HgGa2S2Se2 (P1)

The starting structure is a calculated one from the Open Quantum Materials Database.

r2SCAN: meta-GGA DFT (VASP), gave the structure
HSE06: hybrid DFT (VASP), at the r2SCAN geometry
PBEsol: plane-wave DFT (VASP), relaxed for itself

Computing times, on virtual CPUs of a shared Intel Xeon server
Method | k-points | One run
r2SCAN (VASP) | 5×5×5 | not given
r2SCAN (GPAW) | 5×5×5 | 4.2 min on 4 CPUs
PBEsol (VASP) | 5×5×5 | not given
rSCAN (GPAW) | 5×5×5 | 4 min on 6 CPUs
MVS (VASP) | 5×5×5 | not given
HSE03 (VASP) | 3×3×3 | not given
HSE06 (VASP) | 3×3×3 | not given
One run is the wall time to compute the 7-atom cell from scratch, at fixed geometry with those k-points, plus any analysis of its bands, orbitals and charges, which differs between methods. Semilocal runs correct the energies, forces and stresses of HSE03 (VASP) and HSE06 (VASP) for a coarse k-mesh, and a single run's time leaves them out.

Spin-orbit coupling is left out of the properties listed below, though the crystal holds Hg. The formation energy's elemental references include the S8 molecule. The HSE06 k-mesh is coarse, which can put its gap about 0.05 eV off.

The crystal is triclinic (P1). Its primitive cell in fractional coordinates:
a, b, c = 5.684, 5.723, 6.593 Å; α, β, γ = 114.73°, 115.22°, 90.11°
S 0.4042 0.3925 0.2662
S 0.5992 0.1412 0.7352
Ga 0.5021 0.4888 0.0031
Ga 0.7396 0.2495 0.5008
Se 0.1361 0.5928 0.7174
Se 0.8783 0.8615 0.2873
Hg 0.996 0.9966 0.9975

Ga has 2 S at 2.29 to 2.30 and 2 Se at 2.42 Å; Hg has 2 S at 2.58 to 2.60 and 2 Se at 2.65 to 2.66 Å.

At 0 K, PBEsol finds no imaginary vibration at the zone centre.

Property | Method and value
Band gap (eV) | r2SCAN gives 1.65, HSE06 gives 2.20, PBEsol gives 1.21
Formation energy (eV/atom) | r2SCAN gives −0.636, PBEsol gives −0.528
Volume per atom (Å³) | r2SCAN gives 24.56, PBEsol gives 23.82
Bulk modulus (GPa) | r2SCAN gives 41, PBEsol gives 39
Harmonic-mean electron mass (m_e) | r2SCAN gives 0.173, HSE06 gives 0.179, PBEsol gives 0.141
Harmonic-mean hole mass (m_e) | r2SCAN gives 0.39, HSE06 gives 0.41, PBEsol gives 0.30

In r2SCAN the gap is direct; the valence edge is mainly Se p and S p.